Relaxed structures: BaZn2AlSn

In BaZn2AlSn, a fraction x of the Al atoms was replaced by Ga. Every composition used one cell of 10 atoms with 2 of these sites, and the atoms and the lattice relaxed.

BaZn2AlSn (Fmm2), relaxed in r2SCAN (our DFT code) (doubtful: the k-mesh, or the interpolation on it, may be too coarse):
{"group": "Fmm2", "cell": {"a": 6.552, "b": 6.589, "c": 11.174}, "sites": [["Al", "4a", 0, 0, 0.6247], ["Ba", "4a", 0, 0, 0.0006], ["Sn", "4a", 0, 0, 0.374], ["Zn", "8b", 0.25, 0.25, 0.237]]}

BaZn2AlSn (Fmm2), relaxed in PBEsol (our DFT code) (doubtful: the k-mesh, or the interpolation on it, may be too coarse):
{"group": "Fmm2", "cell": {"a": 6.472, "b": 6.512, "c": 11.048}, "sites": [["Al", "4a", 0, 0, 0.6245], ["Ba", "4a", 0, 0, 0.0009], ["Sn", "4a", 0, 0, 0.3741], ["Zn", "8b", 0.25, 0.25, 0.2369]]}

BaZn2AlSn (Fmm2), relaxed in GAM (VASP) (doubtful: the k-mesh, or the interpolation on it, may be too coarse):
{"group": "Fmm2", "cell": {"a": 6.611, "b": 6.632, "c": 11.326}, "sites": [["Al", "4a", 0, 0, 0.6216], ["Ba", "4a", 0, 0, 0.0076], ["Sn", "4a", 0, 0, 0.3761], ["Zn", "8b", 0.25, 0.25, 0.234]]}

BaZn2AlSn (Fmm2), relaxed in r2SCAN+D3(BJ) (our DFT code) (doubtful: the k-mesh, or the interpolation on it, may be too coarse):
{"group": "Fmm2", "cell": {"a": 6.501, "b": 6.541, "c": 11.108}, "sites": [["Al", "4a", 0, 0, 0.6245], ["Ba", "4a", 0, 0, 0.0005], ["Sn", "4a", 0, 0, 0.3743], ["Zn", "8b", 0.25, 0.25, 0.237]]}

BaZn2AlSn (Fmm2), relaxed in HSE06 (our DFT code) (doubtful: the k-mesh, or the interpolation on it, may be too coarse):
{"group": "Fmm2", "cell": {"a": 6.545, "b": 6.579, "c": 11.337}, "sites": [["Al", "4a", 0, 0, 0.6208], ["Ba", "4a", 0, 0, 0.0011], ["Sn", "4a", 0, 0, 0.3758], ["Zn", "8b", 0.25, 0.25, 0.2378]]}

Ba2Zn4AlGaSn2 (Amm2), relaxed in GAM (VASP) (doubtful: the k-mesh, or the interpolation on it, may be too coarse):
{"group": "Amm2", "cell": {"a": 6.638, "b": 6.736, "c": 11.347}, "sites": [["Al", "2a", 0, 0, 0.3935], ["Ba", "2a", 0, 0, 0.9849], ["Ba", "2b", 0.5, 0, 0.5017], ["Ga", "2b", 0.5, 0, 0.8611], ["Sn", "2a", 0, 0, 0.6377], ["Sn", "2b", 0.5, 0, 0.1138], ["Zn", "8f", 0.2465, 0.2231, 0.2652]]}

Ba2Zn4AlGaSn2 (Amm2), relaxed in r2SCAN+D3(BJ) (our DFT code) (doubtful: the k-mesh, or the interpolation on it, may be too coarse):
{"group": "Amm2", "cell": {"a": 6.474, "b": 6.518, "c": 11.11}, "sites": [["Al", "2a", 0, 0, 0.3738], ["Ba", "2a", 0, 0, 0.9996], ["Ba", "2b", 0.5, 0, 0.4985], ["Ga", "2b", 0.5, 0, 0.8776], ["Sn", "2a", 0, 0, 0.6243], ["Sn", "2b", 0.5, 0, 0.1268], ["Zn", "8f", 0.252, 0.2455, 0.7632]]}

BaZn2GaSn (Fmm2), relaxed in r2SCAN (our DFT code) (doubtful: the k-mesh, or the interpolation on it, may be too coarse):
{"group": "Fmm2", "cell": {"a": 6.491, "b": 6.531, "c": 11.212}, "sites": [["Ba", "4a", 0, 0, 0.0016], ["Ga", "4a", 0, 0, 0.6242], ["Sn", "4a", 0, 0, 0.3742], ["Zn", "8b", 0.25, 0.25, 0.2367]]}

BaZn2GaSn (Fmm2), relaxed in PBEsol (our DFT code) (doubtful: the k-mesh, or the interpolation on it, may be too coarse):
{"group": "Fmm2", "cell": {"a": 6.434, "b": 6.471, "c": 11.03}, "sites": [["Ba", "4a", 0, 0, 0.0014], ["Ga", "4a", 0, 0, 0.6247], ["Sn", "4a", 0, 0, 0.3745], ["Zn", "8b", 0.25, 0.25, 0.2364]]}

BaZn2GaSn (Fmm2), relaxed in GAM (VASP) (doubtful: the k-mesh, or the interpolation on it, may be too coarse):
{"group": "Fmm2", "cell": {"a": 6.691, "b": 6.714, "c": 11.502}, "sites": [["Ba", "4a", 0, 0, 0.0086], ["Ga", "4a", 0, 0, 0.6201], ["Sn", "4a", 0, 0, 0.3732], ["Zn", "8b", 0.25, 0.25, 0.2357]]}

BaZn2GaSn (Fmm2), relaxed in r2SCAN+D3(BJ) (our DFT code) (doubtful: the k-mesh, or the interpolation on it, may be too coarse):
{"group": "Fmm2", "cell": {"a": 6.442, "b": 6.484, "c": 11.138}, "sites": [["Ba", "4a", 0, 0, 0.0014], ["Ga", "4a", 0, 0, 0.624], ["Sn", "4a", 0, 0, 0.3747], ["Zn", "8b", 0.25, 0.25, 0.2366]]}
